Relaxed structures: Pd7In

Films of Pd7In with (100) faces were cut to different thicknesses. Each has the bulk's composition, and bare surfaces. The in-plane lattice was held at the bulk's, and all atoms relaxed.

The (100) surface of Pd7In (I4/mmm), 3.9 Å film, relaxed in r2SCAN:
16
Lattice="15.8497 0 0 0 3.9452 0 0 0 14.957" pbc="T T F"
Pd 1.951 0 6.537
Pd 5.947 0 6.52
Pd 9.903 0 6.52
Pd 13.899 0 6.537
In 0 1.973 6.485
Pd 3.975 1.973 6.549
Pd 7.925 1.973 6.478
Pd 11.874 1.973 6.549
Pd 3.949 0 8.407
Pd 11.9 0 8.407
Pd 1.978 1.973 8.437
Pd 5.974 1.973 8.42
Pd 9.876 1.973 8.42
Pd 13.871 1.973 8.437
Pd 0 0 8.479
In 7.925 0 8.472

The (100) surface of Pd7In (I4/mmm), 3.9 Å film, relaxed in PBEsol:
16
Lattice="15.7071 0 0 0 3.9168 0 0 0 14.957" pbc="T T F"
In 0 1.958 6.448
Pd 1.964 0 6.548
Pd 5.897 0 6.541
Pd 9.81 0 6.541
Pd 13.744 0 6.548
Pd 7.854 1.958 6.522
Pd 3.926 1.958 6.553
Pd 11.781 1.958 6.553
Pd 0 0 8.435
Pd 3.928 0 8.404
Pd 11.779 0 8.404
Pd 1.957 1.958 8.416
Pd 5.89 1.958 8.409
Pd 9.817 1.958 8.409
Pd 13.75 1.958 8.416
In 7.854 0 8.509

The (100) surface of Pd7In (I4/mmm), 5.9 Å film, relaxed in r2SCAN:
24
Lattice="15.8497 0 0 0 3.9452 0 0 0 16.9139" pbc="T T F"
In 0 1.973 6.41
Pd 1.955 0 6.521
Pd 5.935 0 6.527
Pd 9.914 0 6.527
Pd 13.895 0 6.521
Pd 7.925 1.973 6.502
Pd 3.972 1.973 6.564
Pd 11.878 1.973 6.564
Pd 0 0 8.457
Pd 3.947 0 8.457
In 7.925 0 8.457
Pd 11.903 0 8.457
Pd 1.947 1.973 8.457
Pd 5.939 1.973 8.457
Pd 9.911 1.973 8.457
Pd 13.903 1.973 8.457
Pd 3.972 1.973 10.349
Pd 11.878 1.973 10.349
Pd 1.955 0 10.393
Pd 5.935 0 10.387
Pd 9.914 0 10.387
Pd 13.895 0 10.393
Pd 7.925 1.973 10.412
In 0 1.973 10.504

The (100) surface of Pd7In (I4/mmm), 5.9 Å film, relaxed in PBEsol:
24
Lattice="15.7071 0 0 0 3.9168 0 0 0 16.9139" pbc="T T F"
In 0 1.958 6.404
Pd 5.871 0 6.541
Pd 9.836 0 6.541
Pd 7.854 1.958 6.519
Pd 1.963 0 6.556
Pd 13.744 0 6.556
Pd 3.93 1.958 6.576
Pd 11.777 1.958 6.576
Pd 0 0 8.457
Pd 3.923 0 8.457
In 7.854 0 8.457
Pd 11.784 0 8.457
Pd 1.937 1.958 8.457
Pd 5.877 1.958 8.457
Pd 9.83 1.958 8.457
Pd 13.77 1.958 8.457
Pd 3.93 1.958 10.338
Pd 11.777 1.958 10.338
Pd 1.963 0 10.357
Pd 5.871 0 10.373
Pd 9.836 0 10.373
Pd 13.744 0 10.357
Pd 7.854 1.958 10.395
In 0 1.958 10.51

The (100) surface of Pd7In (I4/mmm), 7.8 Å film, relaxed in r2SCAN:
32
Lattice="15.8497 0 0 0 3.9452 0 0 0 18.8709" pbc="T T F"
In 0 1.973 6.412
Pd 1.967 0 6.535
Pd 5.908 0 6.511
Pd 9.941 0 6.511
Pd 13.883 0 6.535
Pd 7.925 1.973 6.458
Pd 3.969 1.973 6.582
Pd 11.881 1.973 6.582
In 7.925 0 8.381
Pd 0 0 8.463
Pd 3.948 0 8.484
Pd 11.901 0 8.484
Pd 1.95 1.973 8.455
Pd 5.95 1.973 8.451
Pd 9.9 1.973 8.451
Pd 13.899 1.973 8.455
Pd 1.975 0 10.42
Pd 5.974 0 10.416
Pd 9.875 0 10.416
Pd 13.874 0 10.42
Pd 3.976 1.973 10.387
Pd 7.925 1.973 10.408
Pd 11.873 1.973 10.387
In 0 1.973 10.49
Pd 3.956 0 12.289
Pd 11.894 0 12.289
Pd 5.958 1.973 12.336
Pd 9.892 1.973 12.336
Pd 0 0 12.413
Pd 2.016 1.973 12.36
Pd 13.833 1.973 12.36
In 7.925 0 12.459

The (100) surface of Pd7In (I4/mmm), 7.8 Å film, relaxed in PBEsol:
32
Lattice="15.7071 0 0 0 3.9168 0 0 0 18.8709" pbc="T T F"
In 0 1.958 6.414
Pd 5.85 0 6.541
Pd 9.857 0 6.541
Pd 7.854 1.958 6.496
Pd 1.97 0 6.562
Pd 13.737 0 6.562
Pd 3.937 1.958 6.596
Pd 11.77 1.958 6.596
In 7.854 0 8.406
Pd 0 0 8.461
Pd 3.916 0 8.488
Pd 11.791 0 8.488
Pd 1.947 1.958 8.454
Pd 5.885 1.958 8.463
Pd 9.822 1.958 8.463
Pd 13.76 1.958 8.454
Pd 1.969 0 10.408
Pd 5.907 0 10.417
Pd 9.8 0 10.417
Pd 13.738 0 10.408
Pd 3.937 1.958 10.383
Pd 7.854 1.958 10.41
Pd 11.77 1.958 10.383
In 0 1.958 10.464
Pd 3.916 0 12.275
Pd 11.791 0 12.275
Pd 2.004 1.958 12.33
Pd 5.883 1.958 12.309
Pd 9.824 1.958 12.309
Pd 13.703 1.958 12.33
Pd 0 0 12.375
In 7.854 0 12.457

The (100) surface of Pd7In (I4/mmm), 9.8 Å film, relaxed in r2SCAN:
40
Lattice="15.8497 0 0 0 3.9452 0 0 0 20.8279" pbc="T T F"
In 0 1.973 6.372
Pd 1.974 0 6.501
Pd 5.91 0 6.53
Pd 9.939 0 6.53
Pd 13.876 0 6.501
Pd 7.925 1.973 6.488
Pd 3.972 1.973 6.551
Pd 11.878 1.973 6.551
Pd 0 0 8.416
In 7.925 0 8.404
Pd 1.967 1.973 8.428
Pd 13.883 1.973 8.428
Pd 3.935 0 8.485
Pd 11.914 0 8.485
Pd 5.924 1.973 8.464
Pd 9.926 1.973 8.464
Pd 1.961 0 10.414
Pd 5.943 0 10.414
Pd 9.906 0 10.414
Pd 13.889 0 10.414
In 0 1.973 10.414
Pd 3.954 1.973 10.414
Pd 7.925 1.973 10.414
Pd 11.895 1.973 10.414
Pd 3.935 0 12.343
Pd 11.914 0 12.343
Pd 0 0 12.412
In 7.925 0 12.424
Pd 1.967 1.973 12.4
Pd 5.924 1.973 12.364
Pd 9.926 1.973 12.364
Pd 13.883 1.973 12.4
Pd 1.974 0 14.327
Pd 5.91 0 14.298
Pd 9.939 0 14.298
Pd 13.876 0 14.327
Pd 3.972 1.973 14.277
Pd 7.925 1.973 14.34
Pd 11.878 1.973 14.277
In 0 1.973 14.456

The (100) surface of Pd7In (I4/mmm), 9.8 Å film, relaxed in PBEsol:
40
Lattice="15.7071 0 0 0 3.9168 0 0 0 20.8279" pbc="T T F"
In 0 1.958 6.388
Pd 1.974 0 6.543
Pd 13.733 0 6.543
Pd 7.854 1.958 6.519
Pd 5.848 0 6.56
Pd 9.859 0 6.56
Pd 3.934 1.958 6.576
Pd 11.773 1.958 6.576
Pd 0 0 8.433
In 7.854 0 8.422
Pd 1.958 1.958 8.444
Pd 13.749 1.958 8.444
Pd 3.903 0 8.496
Pd 11.804 0 8.496
Pd 5.862 1.958 8.472
Pd 9.845 1.958 8.472
Pd 1.957 0 10.414
Pd 5.88 0 10.414
Pd 9.827 0 10.414
Pd 13.75 0 10.414
In 0 1.958 10.414
Pd 3.926 1.958 10.414
Pd 7.854 1.958 10.414
Pd 11.781 1.958 10.414
Pd 3.903 0 12.332
Pd 11.804 0 12.332
Pd 0 0 12.395
In 7.854 0 12.405
Pd 1.958 1.958 12.384
Pd 5.862 1.958 12.356
Pd 9.845 1.958 12.356
Pd 13.749 1.958 12.384
Pd 1.974 0 14.285
Pd 5.848 0 14.268
Pd 9.859 0 14.268
Pd 13.733 0 14.285
Pd 3.934 1.958 14.251
Pd 7.854 1.958 14.309
Pd 11.773 1.958 14.251
In 0 1.958 14.44
